Relaxed structures: TiNi2Al5

In TiNi2Al5, every Ni atom was replaced by Co, Ru, Rh or Pt. Each began in the structure of TiNi2Al5, and the atoms and the lattice relaxed within its symmetry.

TiNi2Al5 (P2/m), relaxed in PBEsol (our DFT code):
{"group": "P2/m", "cell": {"a": 4.582, "b": 5.57, "c": 4.615, "beta": 108.54}, "sites": [["Al", "1b", 0, 0.5, 0], ["Al", "1g", 0.5, 0, 0.5], ["Al", "1h", 0.5, 0.5, 0.5], ["Al", "2k", 0, 0.2502, 0.5], ["Ni", "2j", 0.5, 0.2456, 0], ["Ti", "1a", 0, 0, 0]]}

TiNi2Al5 (P2/m), relaxed in LDA (VASP):
{"group": "P2/m", "cell": {"a": 4.541, "b": 5.536, "c": 4.568, "beta": 108.47}, "sites": [["Al", "1b", 0, 0.5, 0], ["Al", "1g", 0.5, 0, 0.5], ["Al", "1h", 0.5, 0.5, 0.5], ["Al", "2k", 0, 0.2502, 0.5], ["Ni", "2j", 0.5, 0.2455, 0], ["Ti", "1a", 0, 0, 0]]}

TiNi2Al5 (P2/m), relaxed in rMS-RPBEl (VASP):
{"group": "P2/m", "cell": {"a": 4.605, "b": 5.622, "c": 4.657, "beta": 108.38}, "sites": [["Al", "1b", 0, 0.5, 0], ["Al", "1g", 0.5, 0, 0.5], ["Al", "1h", 0.5, 0.5, 0.5], ["Al", "2k", 0, 0.2509, 0.5], ["Ni", "2j", 0.5, 0.2451, 0], ["Ti", "1a", 0, 0, 0]]}

TiNi2Al5 (P2/m), relaxed in r2SCAN+rVV10 (our DFT code):
{"group": "P2/m", "cell": {"a": 4.58, "b": 5.557, "c": 4.616, "beta": 108.55}, "sites": [["Al", "1b", 0, 0.5, 0], ["Al", "1g", 0.5, 0, 0.5], ["Al", "1h", 0.5, 0.5, 0.5], ["Al", "2k", 0, 0.251, 0.5], ["Ni", "2j", 0.5, 0.2472, 0], ["Ti", "1a", 0, 0, 0]]}

TiNi2Al5 (P2/m), relaxed in HSE12s (our DFT code):
{"group": "P2/m", "cell": {"a": 4.588, "b": 5.598, "c": 4.616, "beta": 108.58}, "sites": [["Al", "1b", 0, 0.5, 0], ["Al", "1g", 0.5, 0, 0.5], ["Al", "1h", 0.5, 0.5, 0.5], ["Al", "2k", 0, 0.2507, 0.5], ["Ni", "2j", 0.5, 0.2473, 0], ["Ti", "1a", 0, 0, 0]]}

TiNi2Al5 (P2/m), relaxed in HSE06 (our DFT code):
{"group": "P2/m", "cell": {"a": 4.593, "b": 5.592, "c": 4.632, "beta": 108.62}, "sites": [["Al", "1b", 0, 0.5, 0], ["Al", "1g", 0.5, 0, 0.5], ["Al", "1h", 0.5, 0.5, 0.5], ["Al", "2k", 0, 0.2506, 0.5], ["Ni", "2j", 0.5, 0.2462, 0], ["Ti", "1a", 0, 0, 0]]}

TiCo2Al5 (P2/m), relaxed in PBEsol (our DFT code):
{"group": "P2/m", "cell": {"a": 4.512, "b": 5.568, "c": 4.559, "beta": 107.62}, "sites": [["Al", "1b", 0, 0.5, 0], ["Al", "1g", 0.5, 0, 0.5], ["Al", "1h", 0.5, 0.5, 0.5], ["Al", "2k", 0, 0.2487, 0.5], ["Co", "2j", 0.5, 0.2463, 0], ["Ti", "1a", 0, 0, 0]]}

TiCo2Al5 (P2/m), relaxed in LDA (VASP):
{"group": "P2/m", "cell": {"a": 4.472, "b": 5.532, "c": 4.511, "beta": 107.43}, "sites": [["Al", "1b", 0, 0.5, 0], ["Al", "1g", 0.5, 0, 0.5], ["Al", "1h", 0.5, 0.5, 0.5], ["Al", "2k", 0, 0.2487, 0.5], ["Co", "2j", 0.5, 0.2458, 0], ["Ti", "1a", 0, 0, 0]]}

TiCo2Al5 (P2/m), relaxed in rMS-RPBEl (VASP):
{"group": "P2/m", "cell": {"a": 4.543, "b": 5.611, "c": 4.607, "beta": 107.76}, "sites": [["Al", "1b", 0, 0.5, 0], ["Al", "1g", 0.5, 0, 0.5], ["Al", "1h", 0.5, 0.5, 0.5], ["Al", "2k", 0, 0.249, 0.5], ["Co", "2j", 0.5, 0.2464, 0], ["Ti", "1a", 0, 0, 0]]}

TiCo2Al5 (P2/m), relaxed in r2SCAN+rVV10 (our DFT code):
{"group": "P2/m", "cell": {"a": 4.502, "b": 5.565, "c": 4.562, "beta": 107.57}, "sites": [["Al", "1b", 0, 0.5, 0], ["Al", "1g", 0.5, 0, 0.5], ["Al", "1h", 0.5, 0.5, 0.5], ["Al", "2k", 0, 0.2497, 0.5], ["Co", "2j", 0.5, 0.2472, 0], ["Ti", "1a", 0, 0, 0]]}

TiCo2Al5 (P2/m), relaxed in HSE12s (our DFT code):
{"group": "P2/m", "cell": {"a": 4.528, "b": 5.588, "c": 4.556, "beta": 108.35}, "sites": [["Al", "1b", 0, 0.5, 0], ["Al", "1g", 0.5, 0, 0.5], ["Al", "1h", 0.5, 0.5, 0.5], ["Al", "2k", 0, 0.2495, 0.5], ["Co", "2j", 0.5, 0.2491, 0], ["Ti", "1a", 0, 0, 0]]}

TiCo2Al5 (P2/m), relaxed in HSE06 (our DFT code):
{"group": "P2/m", "cell": {"a": 4.52, "b": 5.576, "c": 4.576, "beta": 108.4}, "sites": [["Al", "1b", 0, 0.5, 0], ["Al", "1g", 0.5, 0, 0.5], ["Al", "1h", 0.5, 0.5, 0.5], ["Al", "2k", 0, 0.2487, 0.5], ["Co", "2j", 0.5, 0.2477, 0], ["Ti", "1a", 0, 0, 0]]}

TiRu2Al5 (Pmmm), unstable to distortion according to a learned potential, relaxed in PBEsol (our DFT code):
{"group": "Pmmm", "cell": {"a": 4.253, "b": 4.31, "c": 6.203}, "sites": [["Al", "1c", 0, 0, 0.5], ["Al", "1f", 0.5, 0.5, 0], ["Al", "1h", 0.5, 0.5, 0.5], ["Al", "2s", 0.5, 0, 0.2544], ["Ru", "2r", 0, 0.5, 0.248], ["Ti", "1a", 0, 0, 0]]}

TiRu2Al5 (Pmmm), unstable to distortion according to a learned potential, relaxed in LDA (VASP):
{"group": "Pmmm", "cell": {"a": 4.224, "b": 4.28, "c": 6.167}, "sites": [["Al", "1c", 0, 0, 0.5], ["Al", "1f", 0.5, 0.5, 0], ["Al", "1h", 0.5, 0.5, 0.5], ["Al", "2s", 0.5, 0, 0.254], ["Ru", "2r", 0, 0.5, 0.2479], ["Ti", "1a", 0, 0, 0]]}

TiRu2Al5 (started in Pmmm), unstable to distortion according to a learned potential, relaxed in rMS-RPBEl (VASP):
{"group": "P2/m", "cell": {"a": 4.295, "b": 6.218, "c": 4.354, "beta": 90.01}, "sites": [["Al", "1b", 0, 0.5, 0], ["Al", "1g", 0.5, 0, 0.5], ["Al", "1h", 0.5, 0.5, 0.5], ["Al", "2j", 0.5, 0.2557, 0], ["Ru", "2k", 0, 0.248, 0.5], ["Ti", "1a", 0, 0, 0]]}

TiRu2Al5 (Pmmm), unstable to distortion according to a learned potential, relaxed in r2SCAN+rVV10 (our DFT code):
{"group": "Pmmm", "cell": {"a": 4.253, "b": 4.299, "c": 6.218}, "sites": [["Al", "1c", 0, 0, 0.5], ["Al", "1f", 0.5, 0.5, 0], ["Al", "1h", 0.5, 0.5, 0.5], ["Al", "2s", 0.5, 0, 0.2553], ["Ru", "2r", 0, 0.5, 0.2483], ["Ti", "1a", 0, 0, 0]]}

TiRu2Al5 (started in Pmmm), unstable to distortion according to a learned potential, relaxed in HSE12s (our DFT code):
{"group": "P2/m", "cell": {"a": 4.251, "b": 6.168, "c": 4.294, "beta": 90.02}, "sites": [["Al", "1b", 0, 0.5, 0], ["Al", "1g", 0.5, 0, 0.5], ["Al", "1h", 0.5, 0.5, 0.5], ["Al", "2j", 0.5, 0.2566, 0], ["Ru", "2k", 0, 0.2471, 0.5], ["Ti", "1a", 0, 0, 0]]}

TiRu2Al5 (Pmmm), unstable to distortion according to a learned potential, relaxed in HSE06 (our DFT code):
{"group": "Pmmm", "cell": {"a": 4.26, "b": 4.307, "c": 6.182}, "sites": [["Al", "1c", 0, 0, 0.5], ["Al", "1f", 0.5, 0.5, 0], ["Al", "1h", 0.5, 0.5, 0.5], ["Al", "2s", 0.5, 0, 0.2564], ["Ru", "2r", 0, 0.5, 0.2473], ["Ti", "1a", 0, 0, 0]]}

TiRh2Al5 (P2/m), relaxed in PBEsol (our DFT code):
{"group": "P2/m", "cell": {"a": 4.63, "b": 5.7, "c": 4.649, "beta": 108.6}, "sites": [["Al", "1b", 0, 0.5, 0], ["Al", "1g", 0.5, 0, 0.5], ["Al", "1h", 0.5, 0.5, 0.5], ["Al", "2j", 0.5, 0.2466, 0], ["Rh", "2k", 0, 0.2493, 0.5], ["Ti", "1a", 0, 0, 0]]}

TiRh2Al5 (P2/m), relaxed in LDA (VASP):
{"group": "P2/m", "cell": {"a": 4.594, "b": 5.663, "c": 4.62, "beta": 108.6}, "sites": [["Al", "1b", 0, 0.5, 0], ["Al", "1g", 0.5, 0, 0.5], ["Al", "1h", 0.5, 0.5, 0.5], ["Al", "2j", 0.5, 0.2464, 0], ["Rh", "2k", 0, 0.2493, 0.5], ["Ti", "1a", 0, 0, 0]]}

TiRh2Al5 (P2/m), relaxed in rMS-RPBEl (VASP):
{"group": "P2/m", "cell": {"a": 4.672, "b": 5.743, "c": 4.673, "beta": 108.57}, "sites": [["Al", "1b", 0, 0.5, 0], ["Al", "1g", 0.5, 0, 0.5], ["Al", "1h", 0.5, 0.5, 0.5], ["Al", "2k", 0, 0.2469, 0.5], ["Rh", "2j", 0.5, 0.2494, 0], ["Ti", "1a", 0, 0, 0]]}

TiRh2Al5 (P2/m), relaxed in r2SCAN+rVV10 (our DFT code):
{"group": "P2/m", "cell": {"a": 4.64, "b": 5.702, "c": 4.64, "beta": 108.56}, "sites": [["Al", "1b", 0, 0.5, 0], ["Al", "1g", 0.5, 0, 0.5], ["Al", "1h", 0.5, 0.5, 0.5], ["Al", "2k", 0, 0.2479, 0.5], ["Rh", "2j", 0.5, 0.2495, 0], ["Ti", "1a", 0, 0, 0]]}

TiRh2Al5 (P2/m), relaxed in HSE12s (our DFT code):
{"group": "P2/m", "cell": {"a": 4.645, "b": 5.691, "c": 4.661, "beta": 109.43}, "sites": [["Al", "1b", 0, 0.5, 0], ["Al", "1g", 0.5, 0, 0.5], ["Al", "1h", 0.5, 0.5, 0.5], ["Al", "2k", 0, 0.2455, 0.5], ["Rh", "2j", 0.5, 0.2492, 0], ["Ti", "1a", 0, 0, 0]]}

TiRh2Al5 (P2/m), relaxed in HSE06 (our DFT code):
{"group": "P2/m", "cell": {"a": 4.656, "b": 5.702, "c": 4.666, "beta": 109.45}, "sites": [["Al", "1b", 0, 0.5, 0], ["Al", "1g", 0.5, 0, 0.5], ["Al", "1h", 0.5, 0.5, 0.5], ["Al", "2k", 0, 0.2451, 0.5], ["Rh", "2j", 0.5, 0.2491, 0], ["Ti", "1a", 0, 0, 0]]}

TiPt2Al5 (P2/m), relaxed in PBEsol (our DFT code):
{"group": "P2/m", "cell": {"a": 4.736, "b": 5.64, "c": 4.767, "beta": 109.63}, "sites": [["Al", "1b", 0, 0.5, 0], ["Al", "1g", 0.5, 0, 0.5], ["Al", "1h", 0.5, 0.5, 0.5], ["Al", "2j", 0.5, 0.2504, 0], ["Pt", "2k", 0, 0.2484, 0.5], ["Ti", "1a", 0, 0, 0]]}

TiPt2Al5 (P2/m), relaxed in LDA (VASP):
{"group": "P2/m", "cell": {"a": 4.7, "b": 5.6, "c": 4.749, "beta": 109.69}, "sites": [["Al", "1b", 0, 0.5, 0], ["Al", "1g", 0.5, 0, 0.5], ["Al", "1h", 0.5, 0.5, 0.5], ["Al", "2j", 0.5, 0.25, 0], ["Pt", "2k", 0, 0.2484, 0.5], ["Ti", "1a", 0, 0, 0]]}

TiPt2Al5 (P2/m), relaxed in rMS-RPBEl (VASP):
{"group": "P2/m", "cell": {"a": 4.751, "b": 5.698, "c": 4.778, "beta": 109.49}, "sites": [["Al", "1b", 0, 0.5, 0], ["Al", "1g", 0.5, 0, 0.5], ["Al", "1h", 0.5, 0.5, 0.5], ["Al", "2k", 0, 0.2522, 0.5], ["Pt", "2j", 0.5, 0.2488, 0], ["Ti", "1a", 0, 0, 0]]}

TiPt2Al5 (P2/m), relaxed in r2SCAN+rVV10 (our DFT code):
{"group": "P2/m", "cell": {"a": 4.731, "b": 5.648, "c": 4.757, "beta": 109.49}, "sites": [["Al", "1b", 0, 0.5, 0], ["Al", "1g", 0.5, 0, 0.5], ["Al", "1h", 0.5, 0.5, 0.5], ["Al", "2j", 0.5, 0.252, 0], ["Pt", "2k", 0, 0.2487, 0.5], ["Ti", "1a", 0, 0, 0]]}

TiPt2Al5 (P2/m), relaxed in HSE12s (our DFT code):
{"group": "P2/m", "cell": {"a": 4.723, "b": 5.682, "c": 4.756, "beta": 109.49}, "sites": [["Al", "1b", 0, 0.5, 0], ["Al", "1g", 0.5, 0, 0.5], ["Al", "1h", 0.5, 0.5, 0.5], ["Al", "2k", 0, 0.2529, 0.5], ["Pt", "2j", 0.5, 0.2484, 0], ["Ti", "1a", 0, 0, 0]]}

TiPt2Al5 (P2/m), relaxed in HSE06 (our DFT code):
{"group": "P2/m", "cell": {"a": 4.742, "b": 5.672, "c": 4.757, "beta": 109.44}, "sites": [["Al", "1b", 0, 0.5, 0], ["Al", "1g", 0.5, 0, 0.5], ["Al", "1h", 0.5, 0.5, 0.5], ["Al", "2k", 0, 0.2526, 0.5], ["Pt", "2j", 0.5, 0.2482, 0], ["Ti", "1a", 0, 0, 0]]}

TiRu2Al5 (P2/m), held on the lattice of TiNi2Al5, relaxed in r2SCAN (our DFT code):
{"group": "P2/m", "cell": {"a": 4.588, "b": 5.57, "c": 4.623, "beta": 108.54}, "sites": [["Al", "1b", 0, 0.5, 0], ["Al", "1g", 0.5, 0, 0.5], ["Al", "1h", 0.5, 0.5, 0.5], ["Al", "2k", 0, 0.2429, 0.5], ["Ru", "2j", 0.5, 0.2533, 0], ["Ti", "1a", 0, 0, 0]]}

TiRu2Al5 (P2/m), held on the lattice of TiNi2Al5, relaxed in PBEsol (our DFT code):
{"group": "P2/m", "cell": {"a": 4.582, "b": 5.57, "c": 4.615, "beta": 108.55}, "sites": [["Al", "1b", 0, 0.5, 0], ["Al", "1g", 0.5, 0, 0.5], ["Al", "1h", 0.5, 0.5, 0.5], ["Al", "2k", 0, 0.2423, 0.5], ["Ru", "2j", 0.5, 0.2529, 0], ["Ti", "1a", 0, 0, 0]]}

TiRu2Al5 (P2/m), held on the lattice of TiNi2Al5, relaxed in LDA (VASP):
{"group": "P2/m", "cell": {"a": 4.542, "b": 5.536, "c": 4.568, "beta": 108.48}, "sites": [["Al", "1b", 0, 0.5, 0], ["Al", "1g", 0.5, 0, 0.5], ["Al", "1h", 0.5, 0.5, 0.5], ["Al", "2k", 0, 0.2423, 0.5], ["Ru", "2j", 0.5, 0.2525, 0], ["Ti", "1a", 0, 0, 0]]}

TiRu2Al5 (P2/m), held on the lattice of TiNi2Al5, relaxed in rMS-RPBEl (VASP):
{"group": "P2/m", "cell": {"a": 4.605, "b": 5.622, "c": 4.657, "beta": 108.38}, "sites": [["Al", "1b", 0, 0.5, 0], ["Al", "1g", 0.5, 0, 0.5], ["Al", "1h", 0.5, 0.5, 0.5], ["Al", "2k", 0, 0.2414, 0.5], ["Ru", "2j", 0.5, 0.2532, 0], ["Ti", "1a", 0, 0, 0]]}

TiRu2Al5 (P2/m), held on the lattice of TiNi2Al5, relaxed in r2SCAN+rVV10 (our DFT code):
{"group": "P2/m", "cell": {"a": 4.581, "b": 5.557, "c": 4.616, "beta": 108.54}, "sites": [["Al", "1b", 0, 0.5, 0], ["Al", "1g", 0.5, 0, 0.5], ["Al", "1h", 0.5, 0.5, 0.5], ["Al", "2k", 0, 0.2432, 0.5], ["Ru", "2j", 0.5, 0.2534, 0], ["Ti", "1a", 0, 0, 0]]}

TiRu2Al5 (P2/m), held on the lattice of TiNi2Al5, relaxed in HSE12s (our DFT code):
{"group": "P2/m", "cell": {"a": 4.59, "b": 5.597, "c": 4.616, "beta": 108.58}, "sites": [["Al", "1b", 0, 0.5, 0], ["Al", "1g", 0.5, 0, 0.5], ["Al", "1h", 0.5, 0.5, 0.5], ["Al", "2k", 0, 0.2403, 0.5], ["Ru", "2j", 0.5, 0.252, 0], ["Ti", "1a", 0, 0, 0]]}

TiRu2Al5 (P2/m), held on the lattice of TiNi2Al5, relaxed in HSE06 (our DFT code):
{"group": "P2/m", "cell": {"a": 4.594, "b": 5.591, "c": 4.632, "beta": 108.62}, "sites": [["Al", "1b", 0, 0.5, 0], ["Al", "1g", 0.5, 0, 0.5], ["Al", "1h", 0.5, 0.5, 0.5], ["Al", "2k", 0, 0.2401, 0.5], ["Ru", "2j", 0.5, 0.2525, 0], ["Ti", "1a", 0, 0, 0]]}
